CsScBrCl2 (P4/mmm)

This crystal was modelled from CsScBr3 (P4mm; itself made from CsInBr3 by substitution) by replacing 66.7% of the Br by Cl in an ordered pattern.

PBEsol: plane-wave DFT (VASP), gave the structure
PET-MAD-S 1.6: machine-learned potential, relaxed for itself
PBE: plane-wave DFT (GPAW), relaxed for itself

Computing times, on virtual CPUs of a shared server
Method | k-points | One run
PBEsol (VASP) | 7×7×7 | not given
PBE (GPAW) | 7×7×7 | 66 s on 2 CPUs
PET-MAD-S 1.6 | n/a | under 1 s on 1 CPU
One run is the wall time to compute the 5-atom cell from scratch, at fixed geometry with those k-points, plus any analysis of its bands, orbitals and charges, which differs between methods.

The density of states is a broadened average over interpolated bands, and can be 20% or more from the value at the Fermi level itself. The formation energy's elemental references include the Br2 molecule.

Property | PBEsol | PET-MAD-S 1.6 | PBE
Formation energy (eV/atom) | −1.921 | −2.140 | −1.872
Volume per atom (Å³) | 27.64 | 28.70 | 29.46
Bulk modulus (GPa) | 37 | 35 | n/a
Density of states within 0.4 eV of E_F (states/eV per atom) | 0.51 | n/a | 0.59
Shear modulus (GPa) | 20 | 20 | n/a

It has no band gap in PBEsol, and the states at the Fermi level are mainly Sc d.

At 0 K, PBEsol finds no imaginary vibration at the zone centre.

data_CsScBrCl2
_symmetry_space_group_name_H-M 'P4/mmm'
_symmetry_Int_Tables_number 123
_cell_length_a 5.082
_cell_length_b 5.082
_cell_length_c 5.352
_cell_angle_alpha 90
_cell_angle_beta 90
_cell_angle_gamma 90
loop_
_atom_site_label
_atom_site_fract_x
_atom_site_fract_y
_atom_site_fract_z
Sc1 0 0 0.5
Cl1 0 0.5 0.5
Br1 0 0 0
Cs1 0.5 0.5 0